Crystal record: MgLa2SiO6 (P4/mmm)

The starting structure is that of LaAlO3 (Pm-3m), with Al replaced by equal parts of Mg and Si in one ordered arrangement.

How was it computed?
r2SCAN: meta-GGA DFT (VASP), gave the structure
HSE06@PBE: hybrid DFT (GPAW), at the r2SCAN geometry
PBEsol: plane-wave DFT (VASP), relaxed for itself

Computing times, on virtual CPUs of a shared server
Method | k-points | One run
r2SCAN (VASP) | 7×7×3 | not given
PBEsol (VASP) | 7×7×3 | not given
LAK (VASP) | 7×7×3 | not given
HSE06@PBE (GPAW) | 4×4×2 | 6.5 min on 2 CPUs
One run is the wall time to compute the 10-atom cell from scratch, at fixed geometry with those k-points, plus any analysis of its bands, orbitals and charges, which differs between methods.

A machine-learned potential finds that this structure, once disturbed, distorts and gains at least 75 meV per atom.

What does the calculation predict?
Property | r2SCAN | HSE06@PBE | PBEsol
Band gap (eV) | 3.67 | 4.82 | 3.11
Formation energy (eV/atom) | −3.376 | n/a | −3.181
Volume per atom (Å³) | 11.04 | n/a | 10.91
Harmonic-mean electron mass (m_e) | 0.574 | n/a | 0.545

In r2SCAN the gap is nearly direct; the valence edge is mainly O p; the conduction edge is mainly La d. r2SCAN in the program GPAW has no result, as it didn't converge within the allowed steps.

What is known of its stability?
At 0 K, the machine-learned potential SevenNet-l3i5 finds it unstable, with imaginary vibration at the zone centre (down to 282i cm⁻¹).

Where are the atoms?
The crystal is tetragonal (P4/mmm). Its primitive cell in JSON:
{"lattice_angstrom": [[3.828, 0.0, 0.0], [0.0, 3.828, 0.0], [0.0, 0.0, 7.5343]], "species": ["O", "O", "O", "O", "O", "O", "Mg", "Si", "La", "La"], "fractional": [[0.5, 0.0, 0.0], [0.0, 0.5, 0.0], [0.0, 0.0, 0.2235], [0.5, 0.0, 0.5], [0.0, 0.5, 0.5], [0.0, 0.0, 0.7765], [0.0, 0.0, 0.5], [0.0, 0.0, 0.0], [0.5, 0.5, 0.2641], [0.5, 0.5, 0.7359]]}